Computed properties of ZrSnS2Se2 (Imm2)

The starting structure is that of SnS2 (Fd-3m), with half of the S replaced by Se and half of the Sn replaced by Zr in one ordered arrangement.

How was it computed?
The geometry is from r2SCAN (our DFT code, 500 eV cutoff) under symmetry constraints. Single-point runs followed with the hybrid HSE06 (our DFT code).

Computing times, on virtual CPUs of a shared AMD EPYC server
Method | k-points | One run
r2SCAN (our DFT code) | 6×6×6 | 3.8 min on 1 CPU
MS0 (VASP) | 6×6×6 | not given
PBE0 (our DFT code) | 3×3×3 | 95 s on 2 CPUs
HSE06 (our DFT code) | 3×3×3 | 86 s on 2 CPUs
One run is the wall time to compute the 12-atom cell from scratch, at fixed geometry with those k-points, plus any analysis of its bands, orbitals and charges, which differs between methods.

The formation energy's elemental references include the S8 molecule. For the thermal conductivity, force constants were fitted to randomly displaced supercells, with k-meshes of their own, for the phonons' Boltzmann equation with three-phonon, four-phonon and isotope scattering. The crystal is perfect, ordered and at its 0 K volume, and conduction and scattering by electrons are left out. With r2SCAN or PBEsol, half of about 90 measured crystals came within a fifth and nine in ten within a factor of 2, not counting the softest and most anharmonic, for which no value is given. Heat that tunnels between modes is added, by Wigner's formula. Where vibrations are sensitive to thermal motion, as here, PBEsol has typically come out a sixth too low. A random alloy can conduct several times less than an ordered one, and tens of times less if its masses differ widely. A learned potential lacks long-range dipole forces, and is typically 10 to 25% from DFT.

Where are the atoms?
{"space_group": "Imm2 (No. 44)", "abc_angstrom": [7.524, 7.537, 10.837], "angles": [90, 90, 90], "sites": [["S", "4d", 0, 0.2346, 0.3808], ["S", "4c", 0.2677, 0, 0.1258], ["Se", "4c", 0.2563, 0, 0.6203], ["Se", "4d", 0, 0.2493, 0.8808], ["Zr", "4c", 0.2407, 0, 0.3615], ["Sn", "4d", 0, 0.2457, 0.6308]]}

What is known of its stability?
At 0 K, r2SCAN finds no imaginary vibration at the zone centre.

What does the calculation predict?
Method | Band gap (eV) | Formation energy (eV/atom) | Volume per atom (Å³) | Mean lattice thermal conductivity at 300 K (W/(m K))
r2SCAN | 0.36 | −1.022 | 25.61 | 1.41
HSE06 | 0.72 | n/a | n/a | n/a

In r2SCAN the valence edge is mainly Se p and S p; the conduction edge is mainly Se p and Sn s. PBE0 typically makes a semiconductor's gap 0.5 eV too wide. The hybrid PBE0 in our DFT code disagrees on the band gap, giving 1.34 eV. Local-orbital PBEsol in the program CP2K disagrees on the band gap, giving 0.00 eV.